Tetragonal AgCuAl2Te4 from first principles

The starting structure is a calculated one from the Alexandria database (agm004851988).

Method
HSE06: hybrid DFT (our DFT code), gave the structure
r2SCAN: meta-GGA DFT (our DFT code), relaxed for itself
MACE-MPA-0: machine-learned potential, relaxed for itself
PBEsol: plane-wave DFT (our DFT code), relaxed for itself

Computing times, on virtual CPUs of a shared AMD EPYC server
Method | k-points | One run
HSE06 (our DFT code) | 6×6×6 | 56 s on 8 CPUs
HSE06 (VASP) | 3×3×3 | not given
PBEsol (our DFT code) | 6×6×6 | 47 s on 1 CPU
r2SCAN (our DFT code) | 6×6×6 | 88 s on 1 CPU
HSEsol (VASP) | 3×3×3 | not given
MACE-MPA-0 | n/a | under 1 s on 1 CPU
One run is the wall time to compute the 8-atom cell from scratch, at fixed geometry with those k-points, plus any analysis of its bands, orbitals and charges, which differs between methods. Semilocal runs correct the energies, forces and stresses of HSE06 (VASP) for a coarse k-mesh, and a single run's time leaves them out.

Spin-orbit coupling is left out of the properties listed below, though the crystal holds Te.

Structure
The crystal is tetragonal (I-42m). Its primitive cell in POSCAR format:
AgCuAl2Te4
1.0
-3.0424 3.0424 6.293
3.0424 -3.0424 6.293
3.0424 3.0424 -6.293
Al Cu Ag Te
2 1 1 4
Direct
0.25 0.75 0.5
0.75 0.25 0.5
0.5 0.5 0
0 0 0
0.1348 0.6106 0
0.3894 0.3894 0.5242
0.6106 0.1348 0
0.8652 0.8652 0.4758

Al has 4 Te at 2.65 Å; Cu has 4 Te at 2.60 Å; Ag has 4 Te at 2.77 Å.

Properties
Property | HSE06 | r2SCAN | MACE-MPA-0 | PBEsol
Band gap (eV) | 1.48 | 1.01 | n/a | 0.59
Formation energy (eV/atom) | −0.482 | −0.410 | −0.354 | −0.275
Volume per atom (Å³) | 29.12 | 28.96 | 29.88 | 28.29
Bulk modulus (GPa) | n/a | n/a | 43 | 54
Harmonic-mean electron mass (m_e) | n/a | 0.143 | n/a | 0.095
Harmonic-mean hole mass (m_e) | n/a | 0.29 | n/a | 0.20
Shear modulus (GPa) | n/a | n/a | 17 | 21

In HSE06 the gap is direct; the valence edge is mainly Te p; the conduction edge is mainly Te s and Al s.

Stability
At 0 K, PBEsol finds no imaginary vibration at the zone centre.